Crystal record: Ni3Cu2Al3 (P-1)

The starting structure is a calculated one from the Alexandria database (agm005519361).

Structure relaxed by r2SCAN in our DFT code. Also run on that structure: the hybrid HSE06 (our DFT code). Relaxed separately: PBEsol (our DFT code) and the machine-learned potential PET-OMat-S.

Computing times, on virtual CPUs of a shared AMD EPYC server
Method | k-points | One run
r2SCAN (our DFT code) | 8×6×6 | 2.5 min on 2 CPUs
r2SCAN (VASP) | 8×6×6 | not given
PBEsol (our DFT code) | 8×6×6 | 1.7 min on 2 CPUs
r2SCAN+rVV10 (our DFT code) | 8×6×6 | 2 min on 6 CPUs
r2SCAN-L (VASP) | 8×6×6 | not given
HSE06 (our DFT code) | 8×6×6 | 77 s on 16 CPUs
PET-OMat-S | n/a | under 1 s on 1 CPU
One run is the wall time to compute the 16-atom cell from scratch, at fixed geometry with those k-points, plus any analysis of its bands, orbitals and charges, which differs between methods.

The properties listed below are for a state with no moment on Ni. HSE06 tends to make a metal's bands too wide and its moments too large, so a GGA is often nearer to measurement. The density of states is a broadened average over interpolated bands, and can be 20% or more from the value at the Fermi level itself.

The crystal is triclinic (P-1). Its primitive cell in fractional coordinates:
a, b, c = 5.024, 6.589, 6.572 Å; α, β, γ = 78.38°, 69.42°, 68.76°
Al 0.1452 0.1992 0.9498
Al 0.8548 0.8008 0.0502
Al 0.3121 0.0451 0.3221
Al 0.6879 0.9549 0.6779
Al 0.3635 0.5509 0.7769
Al 0.6365 0.4491 0.2231
Ni 0.1505 0.4488 0.1871
Ni 0.8495 0.5512 0.8129
Ni 0.1679 0.9506 0.7136
Ni 0.8321 0.0494 0.2864
Ni 0.1717 0.7032 0.4509
Ni 0.8283 0.2968 0.5491
Cu 0.3122 0.3022 0.5491
Cu 0.6878 0.6978 0.4509
Cu 0.3514 0.7934 0.0471
Cu 0.6486 0.2066 0.9529

Property | r2SCAN | HSE06 | PBEsol | PET-OMat-S
Formation energy (eV/atom) | −0.401 | n/a | −0.413 | −0.403
Volume per atom (Å³) | 11.82 | n/a | 11.77 | 12.12
Bulk modulus (GPa) | n/a | n/a | 165 | 149
Density of states within 0.4 eV of E_F (states/eV per atom) | 0.42 | 0.30 | 0.44 | n/a
Shear modulus (GPa) | n/a | n/a | 65 | 55
Debye temperature from elasticity (K) | n/a | n/a | 453 | 421

It has no band gap in r2SCAN. It has none in HSE06 either. The force field EAM disagrees on the shear modulus, giving 21 GPa.

At 0 K, PBEsol finds no imaginary vibration at the zone centre.